Relaxed structures: Sc6InN7

Biaxial strain was applied to Sc6InN7 in the (0001) plane. Positive strain is tensile. Indices refer to the conventional cell of the ordered crystal (R-3m). On the cubic axes of the simpler crystal in which Sc and In aren't told apart, (0001) is of the type {111}. The atoms and the rest of the lattice relaxed, so that the only stress is the imposed one.

Sc6InN7 (R-3m), +4.5% biaxial strain in the (0001) plane, relaxed in PBEsol (VASP):
{"group": "R-3m", "cell": {"a": 3.332, "c": 53.165}, "sites": [["In", "3a", 0, 0, 0], ["N", "3b", 0, 0, 0.5], ["N", "6c", 0, 0, 0.0718], ["N", "6c", 0, 0, 0.2141], ["N", "6c", 0, 0, 0.3586], ["Sc", "6c", 0, 0, 0.143], ["Sc", "6c", 0, 0, 0.2853], ["Sc", "6c", 0, 0, 0.4289]]}

Sc6InN7 (R-3m), +4.5% biaxial strain in the (0001) plane, other dimensions held, relaxed in PBEsol (VASP):
{"group": "R-3m", "cell": {"a": 3.332, "c": 54.345}, "sites": [["In", "3a", 0, 0, 0], ["N", "3b", 0, 0, 0.5], ["N", "6c", 0, 0, 0.0719], ["N", "6c", 0, 0, 0.2141], ["N", "6c", 0, 0, 0.3587], ["Sc", "6c", 0, 0, 0.143], ["Sc", "6c", 0, 0, 0.2853], ["Sc", "6c", 0, 0, 0.4289]]}
